Relaxed structures: Co2AuCuSn4

In Co2AuCuSn4, every Co atom was replaced by Ni or Pd. Each began in the structure of Co2AuCuSn4, and the atoms and the lattice relaxed within its symmetry.

Co2AuCuSn4 (P-3m1), relaxed in PBEsol (our DFT code):
{"group": "P-3m1", "cell": {"a": 4.022, "c": 10.334}, "sites": [["Au", "1a", 0, 0, 0], ["Co", "2c", 0, 0, 0.2582], ["Cu", "1b", 0, 0, 0.5], ["Sn", "2d", "1/3", "2/3", 0.1523], ["Sn", "2d", "1/3", "2/3", 0.6299]]}

Co2AuCuSn4 (P-3m1), relaxed in SG4 (VASP):
{"group": "P-3m1", "cell": {"a": 4.017, "c": 10.331}, "sites": [["Au", "1a", 0, 0, 0], ["Co", "2c", 0, 0, 0.2579], ["Cu", "1b", 0, 0, 0.5], ["Sn", "2d", "1/3", "2/3", 0.1518], ["Sn", "2d", "1/3", "2/3", 0.6299]]}

Co2AuCuSn4 (P-3m1), relaxed in AM05 (VASP):
{"group": "P-3m1", "cell": {"a": 4.013, "c": 10.329}, "sites": [["Au", "1a", 0, 0, 0], ["Co", "2c", 0, 0, 0.2578], ["Cu", "1b", 0, 0, 0.5], ["Sn", "2d", "1/3", "2/3", 0.1524], ["Sn", "2d", "1/3", "2/3", 0.6304]]}

Co2AuCuSn4 (P-3m1), relaxed in r2SCAN+rVV10 (our DFT code):
{"group": "P-3m1", "cell": {"a": 4.025, "c": 10.36}, "sites": [["Au", "1a", 0, 0, 0], ["Co", "2c", 0, 0, 0.2582], ["Cu", "1b", 0, 0, 0.5], ["Sn", "2d", "1/3", "2/3", 0.1528], ["Sn", "2d", "1/3", "2/3", 0.6303]]}

Co2AuCuSn4 (P-3m1), relaxed in HSE06 (our DFT code):
{"group": "P-3m1", "cell": {"a": 4.029, "c": 10.424}, "sites": [["Au", "1a", 0, 0, 0], ["Co", "2c", 0, 0, 0.2573], ["Cu", "1b", 0, 0, 0.5], ["Sn", "2d", "1/3", "2/3", 0.1539], ["Sn", "2d", "1/3", "2/3", 0.6329]]}

Ni2AuCuSn4 (P-3m1), relaxed in SG4 (VASP):
{"group": "P-3m1", "cell": {"a": 4.044, "c": 10.313}, "sites": [["Au", "1a", 0, 0, 0], ["Cu", "1b", 0, 0, 0.5], ["Ni", "2c", 0, 0, 0.2583], ["Sn", "2d", "1/3", "2/3", 0.1501], ["Sn", "2d", "1/3", "2/3", 0.6271]]}

Ni2AuCuSn4 (P-3m1), relaxed in AM05 (VASP):
{"group": "P-3m1", "cell": {"a": 4.04, "c": 10.315}, "sites": [["Au", "1a", 0, 0, 0], ["Cu", "1b", 0, 0, 0.5], ["Ni", "2c", 0, 0, 0.2583], ["Sn", "2d", "1/3", "2/3", 0.1505], ["Sn", "2d", "1/3", "2/3", 0.6272]]}

Ni2AuCuSn4 (P-3m1), relaxed in r2SCAN+rVV10 (our DFT code):
{"group": "P-3m1", "cell": {"a": 4.05, "c": 10.339}, "sites": [["Au", "1a", 0, 0, 0], ["Cu", "1b", 0, 0, 0.5], ["Ni", "2c", 0, 0, 0.2586], ["Sn", "2d", "1/3", "2/3", 0.1513], ["Sn", "2d", "1/3", "2/3", 0.6275]]}

Pd2AuCuSn4 (P-3m1), relaxed in SG4 (VASP):
{"group": "P-3m1", "cell": {"a": 4.117, "c": 10.823}, "sites": [["Au", "1a", 0, 0, 0], ["Cu", "1b", 0, 0, 0.5], ["Pd", "2c", 0, 0, 0.2594], ["Sn", "2d", "1/3", "2/3", 0.1381], ["Sn", "2d", "1/3", "2/3", 0.6164]]}

Pd2AuCuSn4 (P-3m1), relaxed in AM05 (VASP):
{"group": "P-3m1", "cell": {"a": 4.114, "c": 10.825}, "sites": [["Au", "1a", 0, 0, 0], ["Cu", "1b", 0, 0, 0.5], ["Pd", "2c", 0, 0, 0.2595], ["Sn", "2d", "1/3", "2/3", 0.1385], ["Sn", "2d", "1/3", "2/3", 0.6168]]}

Pd2AuCuSn4 (P-3m1), relaxed in r2SCAN+rVV10 (our DFT code):
{"group": "P-3m1", "cell": {"a": 4.121, "c": 10.886}, "sites": [["Au", "1a", 0, 0, 0], ["Cu", "1b", 0, 0, 0.5], ["Pd", "2c", 0, 0, 0.2599], ["Sn", "2d", "1/3", "2/3", 0.1382], ["Sn", "2d", "1/3", "2/3", 0.6157]]}

Pd2AuCuSn4 (P-3m1), held on the lattice of Co2AuCuSn4, relaxed in r2SCAN (our DFT code):
{"group": "P-3m1", "cell": {"a": 4.044, "c": 10.401}, "sites": [["Au", "1a", 0, 0, 0], ["Cu", "1b", 0, 0, 0.5], ["Pd", "2c", 0, 0, 0.2595], ["Sn", "2d", "1/3", "2/3", 0.1383], ["Sn", "2d", "1/3", "2/3", 0.6142]]}

Pd2AuCuSn4 (P-3m1), held on the lattice of Co2AuCuSn4, relaxed in PBEsol (our DFT code):
{"group": "P-3m1", "cell": {"a": 4.022, "c": 10.334}, "sites": [["Au", "1a", 0, 0, 0], ["Cu", "1b", 0, 0, 0.5], ["Pd", "2c", 0, 0, 0.2595], ["Sn", "2d", "1/3", "2/3", 0.1382], ["Sn", "2d", "1/3", "2/3", 0.6145]]}

Pd2AuCuSn4 (P-3m1), held on the lattice of Co2AuCuSn4, relaxed in SG4 (VASP):
{"group": "P-3m1", "cell": {"a": 4.017, "c": 10.332}, "sites": [["Au", "1a", 0, 0, 0], ["Cu", "1b", 0, 0, 0.5], ["Pd", "2c", 0, 0, 0.2592], ["Sn", "2d", "1/3", "2/3", 0.1379], ["Sn", "2d", "1/3", "2/3", 0.6146]]}

Pd2AuCuSn4 (P-3m1), held on the lattice of Co2AuCuSn4, relaxed in AM05 (VASP):
{"group": "P-3m1", "cell": {"a": 4.013, "c": 10.328}, "sites": [["Au", "1a", 0, 0, 0], ["Cu", "1b", 0, 0, 0.5], ["Pd", "2c", 0, 0, 0.2592], ["Sn", "2d", "1/3", "2/3", 0.1383], ["Sn", "2d", "1/3", "2/3", 0.6149]]}

Pd2AuCuSn4 (P-3m1), held on the lattice of Co2AuCuSn4, relaxed in r2SCAN+rVV10 (our DFT code):
{"group": "P-3m1", "cell": {"a": 4.025, "c": 10.361}, "sites": [["Au", "1a", 0, 0, 0], ["Cu", "1b", 0, 0, 0.5], ["Pd", "2c", 0, 0, 0.2595], ["Sn", "2d", "1/3", "2/3", 0.1382], ["Sn", "2d", "1/3", "2/3", 0.614]]}

Pd2AuCuSn4 (P-3m1), held on the lattice of Co2AuCuSn4, relaxed in HSE06 (our DFT code):
{"group": "P-3m1", "cell": {"a": 4.029, "c": 10.423}, "sites": [["Au", "1a", 0, 0, 0], ["Cu", "1b", 0, 0, 0.5], ["Pd", "2c", 0, 0, 0.2586], ["Sn", "2d", "1/3", "2/3", 0.1386], ["Sn", "2d", "1/3", "2/3", 0.615]]}
